Relaxed structures: Ag4Cu

Films of Ag4Cu were cut with (001) or (110) faces. Each has the bulk's composition, and bare surfaces. Indices refer to the conventional cell of the ordered crystal (C2/c). On the cubic axes of the simpler crystal in which Cu and Ag aren't told apart, (001) is of the type {111} and (110) is of the type {753}. The in-plane lattice was held at the bulk's, and all atoms relaxed.

The (110) surface of Ag4Cu (C2/c), 8.7 Å film, relaxed in r2SCAN:
20
Lattice="4.9192 0.0019 0 -0.8244 7.451 0 0 0 21.315" pbc="T T F"
Ag 1.096 7.157 6.714
Ag 4.467 1.202 6.966
Ag 2.054 2.658 7.295
Ag -0.366 4.135 7.68
Cu 2.097 5.274 8.312
Cu -0.495 6.58 8.731
Ag 2.874 0.416 9.152
Ag 0.437 1.845 9.526
Ag 2.918 3.262 9.925
Ag 0.427 4.649 10.376
Ag 2.886 5.902 10.939
Ag 0.394 7.289 11.39
Ag 3.7 1.255 11.789
Ag 1.263 2.684 12.163
Cu 3.807 3.971 12.584
Cu 1.216 5.276 13.003
Ag 3.679 6.415 13.635
Ag 2.083 0.442 14.02
Ag 4.589 1.9 14.349
Ag 2.217 3.394 14.601

The (110) surface of Ag4Cu (C2/c), 8.7 Å film, relaxed in PBEsol:
20
Lattice="4.877 0 0 -0.82 7.3621 0 0 0 21.315" pbc="T T F"
Ag 1.092 7.086 6.747
Ag 4.43 1.184 7.006
Ag 2.036 2.617 7.336
Ag -0.364 4.072 7.722
Cu 2.076 5.212 8.334
Cu -0.488 6.511 8.754
Ag 2.846 0.424 9.168
Ag 0.43 1.834 9.54
Ag 2.891 3.221 9.94
Ag 0.422 4.59 10.384
Ag 2.858 5.833 10.931
Ag 0.39 7.202 11.375
Ag 3.671 1.227 11.775
Ag 1.254 2.637 12.147
Cu 3.768 3.912 12.561
Cu 1.204 5.211 12.981
Ag 3.644 6.351 13.593
Ag 2.064 0.444 13.979
Ag 4.548 1.877 14.309
Ag 2.188 3.337 14.568
